PdGe3P2 (P1)

This crystal was modelled from PdSi3P2 (P1) by replacing Si by Ge.

The geometry is from r2SCAN (our DFT code, 500 eV cutoff). Values from the hybrid HSE06 (our DFT code), the machine-learned potential PET-MAD-S 1.6 and the hybrid HISS (our DFT code) follow a separate relaxation.

Computing times, on virtual CPUs of a shared AMD EPYC server
Method | k-points | One run
r2SCAN (our DFT code) | 7×6×4 | 4.4 min on 1 CPU
r2SCAN (GPAW) | 7×6×4 | not given
r2SCAN+D3(BJ)-ATM (our DFT code) | 7×6×4 | 82 s on 2 CPUs
HSE06 (our DFT code) | 7×6×4 | 1.8 min on 8 CPUs
HISS (our DFT code) | 7×6×4 | 1.9 min on 8 CPUs
PET-MAD-S 1.6 | n/a | under 1 s on 1 CPU
One run is the wall time to compute the 12-atom cell from scratch, at fixed geometry with those k-points, plus any analysis of its bands, orbitals and charges, which differs between methods.

The formation energy's elemental references include orthorhombic P. HSE06 tends to make a metal's bands too wide and its moments too large, so a GGA is often nearer to measurement. HISS tends to make a metal's bands too wide and its moments too large, so a GGA is often nearer to measurement. HISS is a doubly range-separated hybrid on PBE, with exact exchange only at middle range. The density of states is a broadened average over interpolated bands, and can be 20% or more from the value at the Fermi level itself.

Property | r2SCAN | HSE06 | PET-MAD-S 1.6 | HISS
Formation energy (eV/atom) | −0.191 | −0.230 | −0.194 | n/a
Volume per atom (Å³) | 18.69 | 18.51 | 18.74 | 18.26
Bulk modulus (GPa) | n/a | n/a | 90 | n/a
Density of states within 0.4 eV of E_F (states/eV per atom) | 0.14 | 0.09 | n/a | 0.06

It has no band gap in r2SCAN. It has none in HSE06 or HISS either.

At 0 K, PET-MAD-S 1.6 finds no imaginary vibration in a supercell of 48 atoms.

The crystal is triclinic (P1). Its primitive cell in extended XYZ format, in Å:
12
Lattice="5.0083 -0.02 0.01 -1.7971 5.4193 -0.0167 -0.4629 -0.4416 8.2763" pbc="T T T"
Ge -0.687 3.591 6.935
Ge 1.441 0.029 2.06
Ge 1.65 1.315 5.589
Ge 2.376 3.3 0.92
Ge 3.55 1.254 1.619
Ge 2.249 4.545 4.252
P 0.532 1.745 7.64
P 0.804 3.474 2.718
P 1.148 4.942 6.318
P 3.47 2.683 4.975
Pd -0.472 -0.403 8.26
Pd 0.005 1.342 3.643